Relaxed structures: HfTi2SiO8

In HfTi2SiO8 at 7.5 GPa, every Ti atom was replaced by Ge or Zr. Each began in the structure of HfTi2SiO8, and the atoms and the lattice relaxed at 7.5 GPa within its symmetry.

HfGe2SiO8 (Pmmm), at 7.5 GPa, relaxed in r2SCAN (VASP):
{"group": "Pmmm", "cell": {"a": 2.894, "b": 6.293, "c": 6.306}, "sites": [["Ge", "1d", 0.5, 0, 0.5], ["Ge", "1f", 0.5, 0.5, 0], ["Hf", "1a", 0, 0, 0], ["O", "2o", 0.5, 0.2141, 0], ["O", "2p", 0.5, 0.3158, 0.5], ["O", "2q", 0, 0, 0.3169], ["O", "2r", 0, 0.5, 0.2043], ["Si", "1g", 0, 0.5, 0.5]]}

HfGe2SiO8 (Pmmm), at 7.5 GPa, relaxed in PBEsol (VASP):
{"group": "Pmmm", "cell": {"a": 2.897, "b": 6.303, "c": 6.314}, "sites": [["Ge", "1d", 0.5, 0, 0.5], ["Ge", "1f", 0.5, 0.5, 0], ["Hf", "1a", 0, 0, 0], ["O", "2o", 0.5, 0.2136, 0], ["O", "2p", 0.5, 0.316, 0.5], ["O", "2q", 0, 0, 0.3165], ["O", "2r", 0, 0.5, 0.2042], ["Si", "1g", 0, 0.5, 0.5]]}

HfZr2SiO8 (Pmmm), at 7.5 GPa, relaxed in r2SCAN (VASP):
{"group": "Pmmm", "cell": {"a": 3.098, "b": 6.532, "c": 6.664}, "sites": [["Hf", "1a", 0, 0, 0], ["O", "2m", 0, 0.3028, 0], ["O", "2n", 0, 0.2225, 0.5], ["O", "2s", 0.5, 0, 0.1965], ["O", "2t", 0.5, 0.5, 0.3239], ["Si", "1g", 0, 0.5, 0.5], ["Zr", "1d", 0.5, 0, 0.5], ["Zr", "1f", 0.5, 0.5, 0]]}

HfZr2SiO8 (Pmmm), at 7.5 GPa, relaxed in PBEsol (VASP):
{"group": "Pmmm", "cell": {"a": 3.088, "b": 6.53, "c": 6.65}, "sites": [["Hf", "1a", 0, 0, 0], ["O", "2m", 0, 0.3032, 0], ["O", "2n", 0, 0.2213, 0.5], ["O", "2s", 0.5, 0, 0.1967], ["O", "2t", 0.5, 0.5, 0.3233], ["Si", "1g", 0, 0.5, 0.5], ["Zr", "1d", 0.5, 0, 0.5], ["Zr", "1f", 0.5, 0.5, 0]]}
